Computed properties of Hf6In5 (P63/mmc)

Hf6In5 was derived from Ta6In5 (P63/mmc; itself made from Ta6Ga5 by substitution) by replacing Ta by Hf.

How was it computed?
PBE: plane-wave DFT, gave the structure
SevenNet-0: machine-learned potential, relaxed for itself

Computing times, on virtual CPUs of a shared Intel Xeon (Granite Rapids) server
Method | k-points | One run
PBE | 4×4×6 | 3.2 min on 2 CPUs
r2SCAN | 4×4×6 | 3 min on 2 CPUs
SevenNet-0 | n/a | under 1 s on 1 CPU
One run is the wall time to compute the 22-atom cell from scratch, at fixed geometry with those k-points, plus any analysis of its bands, orbitals and charges, which differs between methods.

The density of states is a broadened average over interpolated bands, and can be 20% or more from the value at the Fermi level itself.

What does the calculation predict?
Property | PBE | SevenNet-0
Formation energy (eV/atom) | −0.118 | −0.132
Volume per atom (Å³) | 22.77 | 22.82
Bulk modulus (GPa) | n/a | 96
Density of states within 0.4 eV of E_F (states/eV per atom) | 0.91 | n/a

It has no band gap in PBE, and the states at the Fermi level are mainly Hf d.

What is known of its stability?
At 0 K, SevenNet-0 finds it unstable, with imaginary vibration at the zone centre (down to 31i cm⁻¹).

Where are the atoms?
The crystal is hexagonal, P63/mmc (No. 194), with a = 9.808 Å, c = 6.012 Å. Its sites are In 2a (0, 0, 0), 2c (1/3, 2/3, 1/4), 6h (0.3979, 0.1989, 1/4); Hf 6g (0, 1/2, 0), 6h (0.1555, 0.3109, 1/4).